Relaxed structures: Y2O3

Shear strain was applied to Y2O3 between [0001] and [11-20]. The strain is the decrease of the right angle between them, in hundredths of a radian. Only the atoms relaxed in the strained cells.

Y2O3 (P-3m1), +1.8% shear strain between [0001] and [11-20], relaxed in r2SCAN:
{"group": "P-1", "cell": {"a": 3.656, "b": 3.656, "c": 5.847, "alpha": 90.52, "beta": 90.52, "gamma": 120.0}, "sites": [["O", "1a", 0, 0, 0], ["O", "2i", 0.3338, 0.6672, 0.6467], ["Y", "2i", 0.3299, 0.6631, 0.2492]]}

Y2O3 (P-3m1), +1.8% shear strain between [0001] and [11-20], relaxed in PBEsol:
{"group": "P-1", "cell": {"a": 3.637, "b": 3.637, "c": 5.785, "alpha": 90.52, "beta": 90.52, "gamma": 120.0}, "sites": [["O", "1a", 0, 0, 0], ["O", "2i", 0.3329, 0.6662, 0.3534], ["Y", "2i", 0.3368, 0.6701, 0.7511]]}

Y2O3 (P-3m1), +1.8% shear strain between [0001] and [11-20], relaxed in r2SCAN+D3(BJ):
{"group": "P-1", "cell": {"a": 3.648, "b": 3.648, "c": 5.815, "alpha": 90.52, "beta": 90.52, "gamma": 120.0}, "sites": [["O", "1a", 0, 0, 0], ["O", "2i", 0.3337, 0.6671, 0.6469], ["Y", "2i", 0.3301, 0.6633, 0.2487]]}

Y2O3 (P-3m1), +3.6% shear strain between [0001] and [11-20], relaxed in r2SCAN:
{"group": "P-1", "cell": {"a": 3.656, "b": 3.656, "c": 5.847, "alpha": 91.03, "beta": 91.03, "gamma": 119.99}, "sites": [["O", "1a", 0, 0, 0], ["O", "2i", 0.3344, 0.6678, 0.6466], ["Y", "2i", 0.3264, 0.6595, 0.2494]]}

Y2O3 (P-3m1), +3.6% shear strain between [0001] and [11-20], relaxed in PBEsol:
{"group": "P-1", "cell": {"a": 3.637, "b": 3.637, "c": 5.786, "alpha": 91.03, "beta": 91.03, "gamma": 119.99}, "sites": [["O", "1a", 0, 0, 0], ["O", "2i", 0.3343, 0.6677, 0.6465], ["Y", "2i", 0.3266, 0.6597, 0.249]]}

Y2O3 (P-3m1), +3.6% shear strain between [0001] and [11-20], relaxed in r2SCAN+D3(BJ):
{"group": "P-1", "cell": {"a": 3.648, "b": 3.648, "c": 5.816, "alpha": 91.03, "beta": 91.03, "gamma": 119.99}, "sites": [["O", "1a", 0, 0, 0], ["O", "2i", 0.3325, 0.6659, 0.3531], ["Y", "2i", 0.3401, 0.6732, 0.7511]]}

Y2O3 (P-3m1), +5.4% shear strain between [0001] and [11-20], relaxed in r2SCAN:
{"group": "P-1", "cell": {"a": 3.656, "b": 3.656, "c": 5.848, "alpha": 91.55, "beta": 91.55, "gamma": 119.98}, "sites": [["O", "1a", 0, 0, 0], ["O", "2i", 0.3349, 0.6684, 0.6465], ["Y", "2i", 0.323, 0.6559, 0.2497]]}

Y2O3 (P-3m1), +5.4% shear strain between [0001] and [11-20], relaxed in PBEsol:
{"group": "P-1", "cell": {"a": 3.637, "b": 3.637, "c": 5.787, "alpha": 91.55, "beta": 91.55, "gamma": 119.98}, "sites": [["O", "1a", 0, 0, 0], ["O", "2i", 0.3348, 0.6682, 0.6464], ["Y", "2i", 0.3232, 0.6561, 0.2493]]}

Y2O3 (P-3m1), +5.4% shear strain between [0001] and [11-20], relaxed in r2SCAN+D3(BJ):
{"group": "P-1", "cell": {"a": 3.648, "b": 3.648, "c": 5.817, "alpha": 91.55, "beta": 91.55, "gamma": 119.98}, "sites": [["O", "1a", 0, 0, 0], ["O", "2i", 0.332, 0.6654, 0.3532], ["Y", "2i", 0.3435, 0.6764, 0.7509]]}
